Relaxed structures: ScGaAl2N4

In ScGaAl2N4, every Sc atom was replaced by Y or In. Each began in the structure of ScGaAl2N4, and the atoms and the lattice relaxed within its symmetry.

ScGaAl2N4 (Pmm2), relaxed in GAM (VASP):
{"group": "Pmm2", "cell": {"a": 3.229, "b": 6.463, "c": 4.592}, "sites": [["Al", "2h", 0.5, 0.2559, 0.4997], ["Ga", "1b", 0, 0.5, 0.0032], ["N", "1c", 0.5, 0, 0.7135], ["N", "1d", 0.5, 0.5, 0.7429], ["N", "2g", 0, 0.2593, 0.272], ["Sc", "1a", 0, 0, 0.997]]}

ScGaAl2N4 (Pmm2), relaxed in r2SCAN+SOC (our DFT code):
{"group": "Pmm2", "cell": {"a": 3.195, "b": 6.405, "c": 4.535}, "sites": [["Al", "2h", 0.5, 0.2574, 0.4998], ["Ga", "1b", 0, 0.5, 0.0031], ["N", "1c", 0.5, 0, 0.7118], ["N", "1d", 0.5, 0.5, 0.7481], ["N", "2g", 0, 0.2618, 0.2699], ["Sc", "1a", 0, 0, 0.9977]]}

ScGaAl2N4 (Pmm2), relaxed in HSE06 (our DFT code):
{"group": "Pmm2", "cell": {"a": 3.193, "b": 6.401, "c": 4.53}, "sites": [["Al", "2h", 0.5, 0.2574, 0.4998], ["Ga", "1b", 0, 0.5, 0.0032], ["N", "1c", 0.5, 0, 0.7128], ["N", "1d", 0.5, 0.5, 0.7482], ["N", "2g", 0, 0.2614, 0.2694], ["Sc", "1a", 0, 0, 0.9975]]}

ScGaAl2N4 (Pmm2), relaxed in optB88-vdW (SIESTA):
{"group": "Pmm2", "cell": {"a": 3.229, "b": 6.46, "c": 4.581}, "sites": [["Al", "2h", 0.5, 0.2563, 0.4998], ["Ga", "1b", 0, 0.5, 0.0023], ["N", "1c", 0.5, 0, 0.7158], ["N", "1d", 0.5, 0.5, 0.7456], ["N", "2g", 0, 0.2594, 0.2697], ["Sc", "1a", 0, 0, 0.9975]]}

YGaAl2N4 (Pmm2), relaxed in GAM (VASP):
{"group": "Pmm2", "cell": {"a": 3.295, "b": 6.665, "c": 4.635}, "sites": [["Al", "2h", 0.5, 0.2636, 0.4989], ["Ga", "1b", 0, 0.5, 0.0094], ["N", "1c", 0.5, 0, 0.6817], ["N", "1d", 0.5, 0.5, 0.7504], ["N", "2g", 0, 0.2718, 0.2813], ["Y", "1a", 0, 0, 0.9982]]}

YGaAl2N4 (Pmm2), relaxed in r2SCAN+SOC (our DFT code):
{"group": "Pmm2", "cell": {"a": 3.266, "b": 6.659, "c": 4.529}, "sites": [["Al", "2h", 0.5, 0.2663, 0.4995], ["Ga", "1b", 0, 0.5, 0.0082], ["N", "1c", 0.5, 0, 0.6739], ["N", "1d", 0.5, 0.5, 0.756], ["N", "2g", 0, 0.276, 0.2801], ["Y", "1a", 0, 0, 0.0028]]}

YGaAl2N4 (Pmm2), relaxed in optB88-vdW (SIESTA):
{"group": "Pmm2", "cell": {"a": 3.303, "b": 6.713, "c": 4.583}, "sites": [["Al", "2h", 0.5, 0.2653, 0.4994], ["Ga", "1b", 0, 0.5, 0.0073], ["N", "1c", 0.5, 0, 0.6789], ["N", "1d", 0.5, 0.5, 0.7537], ["N", "2g", 0, 0.2737, 0.2799], ["Y", "1a", 0, 0, 0.0015]]}

InGaAl2N4 (Pmm2), relaxed in r2SCAN (our DFT code):
{"group": "Pmm2", "cell": {"a": 3.211, "b": 6.463, "c": 4.548}, "sites": [["Al", "2h", 0.5, 0.2592, 0.5003], ["Ga", "1b", 0, 0.5, 0.0027], ["In", "1a", 0, 0, 0.0017], ["N", "1c", 0.5, 0, 0.695], ["N", "1d", 0.5, 0.5, 0.7496], ["N", "2g", 0, 0.2686, 0.2752]]}

InGaAl2N4 (Pmm2), relaxed in GAM (VASP):
{"group": "Pmm2", "cell": {"a": 3.254, "b": 6.537, "c": 4.616}, "sites": [["Al", "2h", 0.5, 0.2582, 0.5001], ["Ga", "1b", 0, 0.5, 0.0036], ["In", "1a", 0, 0, 0.0005], ["N", "1c", 0.5, 0, 0.6948], ["N", "1d", 0.5, 0.5, 0.745], ["N", "2g", 0, 0.2671, 0.278]]}

InGaAl2N4 (Pmm2), relaxed in r2SCAN+SOC (our DFT code):
{"group": "Pmm2", "cell": {"a": 3.211, "b": 6.463, "c": 4.547}, "sites": [["Al", "2h", 0.5, 0.2592, 0.5003], ["Ga", "1b", 0, 0.5, 0.0027], ["In", "1a", 0, 0, 0.0017], ["N", "1c", 0.5, 0, 0.6951], ["N", "1d", 0.5, 0.5, 0.7496], ["N", "2g", 0, 0.2686, 0.2752]]}

InGaAl2N4 (Pmm2), relaxed in HSE06 (our DFT code):
{"group": "Pmm2", "cell": {"a": 3.209, "b": 6.455, "c": 4.539}, "sites": [["Al", "2h", 0.5, 0.259, 0.5003], ["Ga", "1b", 0, 0.5, 0.0026], ["In", "1a", 0, 0, 0.0015], ["N", "1c", 0.5, 0, 0.6968], ["N", "1d", 0.5, 0.5, 0.7497], ["N", "2g", 0, 0.2679, 0.2744]]}

YGaAl2N4 (Pmm2), held on the lattice of ScGaAl2N4, relaxed in r2SCAN (our DFT code):
{"group": "Pmm2", "cell": {"a": 3.195, "b": 6.405, "c": 4.535}, "sites": [["Al", "2h", 0.5, 0.2656, 0.4992], ["Ga", "1b", 0, 0.5, 0.0061], ["N", "1c", 0.5, 0, 0.6749], ["N", "1d", 0.5, 0.5, 0.7577], ["N", "2g", 0, 0.2758, 0.2818], ["Y", "1a", 0, 0, 0.9993]]}

YGaAl2N4 (Pmm2), held on the lattice of ScGaAl2N4, relaxed in PBEsol (our DFT code):
{"group": "Pmm2", "cell": {"a": 3.194, "b": 6.401, "c": 4.532}, "sites": [["Al", "2h", 0.5, 0.2654, 0.4992], ["Ga", "1b", 0, 0.5, 0.0052], ["N", "1c", 0.5, 0, 0.6775], ["N", "1d", 0.5, 0.5, 0.758], ["N", "2g", 0, 0.2751, 0.2807], ["Y", "1a", 0, 0, 0.9994]]}

YGaAl2N4 (Pmm2), held on the lattice of ScGaAl2N4, relaxed in GAM (VASP):
{"group": "Pmm2", "cell": {"a": 3.229, "b": 6.462, "c": 4.593}, "sites": [["Al", "2h", 0.5, 0.2636, 0.4989], ["Ga", "1b", 0, 0.5, 0.0073], ["N", "1c", 0.5, 0, 0.6804], ["N", "1d", 0.5, 0.5, 0.7523], ["N", "2g", 0, 0.2723, 0.2824], ["Y", "1a", 0, 0, 0.9974]]}

YGaAl2N4 (Pmm2), held on the lattice of ScGaAl2N4, relaxed in r2SCAN+SOC (our DFT code):
{"group": "Pmm2", "cell": {"a": 3.195, "b": 6.405, "c": 4.535}, "sites": [["Al", "2h", 0.5, 0.2656, 0.4992], ["Ga", "1b", 0, 0.5, 0.0061], ["N", "1c", 0.5, 0, 0.6749], ["N", "1d", 0.5, 0.5, 0.7577], ["N", "2g", 0, 0.2758, 0.2818], ["Y", "1a", 0, 0, 0.9993]]}

YGaAl2N4 (Pmm2), held on the lattice of ScGaAl2N4, relaxed in HSE06 (our DFT code):
{"group": "Pmm2", "cell": {"a": 3.193, "b": 6.401, "c": 4.53}, "sites": [["Al", "2h", 0.5, 0.2656, 0.4991], ["Ga", "1b", 0, 0.5, 0.0061], ["N", "1c", 0.5, 0, 0.6765], ["N", "1d", 0.5, 0.5, 0.7578], ["N", "2g", 0, 0.2752, 0.2811], ["Y", "1a", 0, 0, 0.9991]]}
